Relaxed structures: MgRh2NiN

In MgRh2NiN, one Ni atom in 6 was replaced by Mn or Ga. All runs used one cell of 30 atoms, in which the atoms and the lattice relaxed.

MgRh2NiN (P4/mmm), relaxed in PBEsol:
{"group": "P4/mmm", "cell": {"a": 4.04, "c": 3.726}, "sites": [["Mg", "1a", 0, 0, 0], ["N", "1d", 0.5, 0.5, 0.5], ["Ni", "1c", 0.5, 0.5, 0], ["Rh", "2e", 0, 0.5, 0.5]]}

Mn substituting for Ni in MgRh2NiN (P4/mmm), 1 in 6, spin-polarized, relaxed in PBEsol:
{"group": "I4/mmm", "cell": {"a": 5.728, "c": 22.324}, "sites": [["Mg", "4c", 0, 0.5, 0], ["Mg", "8g", 0, 0.5, 0.1659], ["Mn", "2a", 0, 0, 0], ["N", "4e", 0, 0, 0.0843], ["N", "4e", 0, 0, 0.2498], ["N", "4e", 0, 0, 0.4158], ["Ni", "2b", 0, 0, 0.5], ["Ni", "4e", 0, 0, 0.1671], ["Ni", "4e", 0, 0, 0.3329], ["Rh", "8f", 0.25, 0.25, 0.25], ["Rh", "16m", 0.2494, 0.2494, 0.419]]}

Ga substituting for Ni in MgRh2NiN (P4/mmm), 1 in 6, relaxed in PBEsol:
30
Lattice="-3.9529 3.9543 0 -3.958 -3.9594 0 3.9555 0.0026 11.8699" pbc="T T T"
Mg -3.886 -3.871 0.011
Ga -1.926 -1.91 0.011
Ni -5.793 -1.832 0.011
Mg -3.91 0.058 0.011
Rh -1.919 0.053 1.823
Rh -3.916 2.051 1.821
Rh -3.851 -1.915 1.906
Rh -5.883 0.117 1.902
N -1.918 2.052 2.051
N -1.865 -1.852 2.528
Mg -0.1 -0.076 3.929
Mg -4.024 -0.043 3.928
Ni -2.078 1.903 3.922
Ni -2.165 -2.133 4.232
N -2.084 1.9 5.778
Rh -0.127 -2.068 5.856
Rh -2.097 -0.097 5.859
Rh 1.859 -0.094 6.033
Rh -0.125 1.889 6.036
N -2.086 -2.057 6.114
Ni -2.163 1.824 7.66
Ni -2.08 -2.054 7.971
Mg -4.056 -0.079 7.963
Mg -0.068 -0.04 7.964
N -1.862 2.105 9.365
N -1.921 -1.905 9.841
Rh 0.105 -1.912 9.987
Rh -1.928 0.119 9.99
Rh 2.037 0.055 10.07
Rh 0.04 2.053 10.071
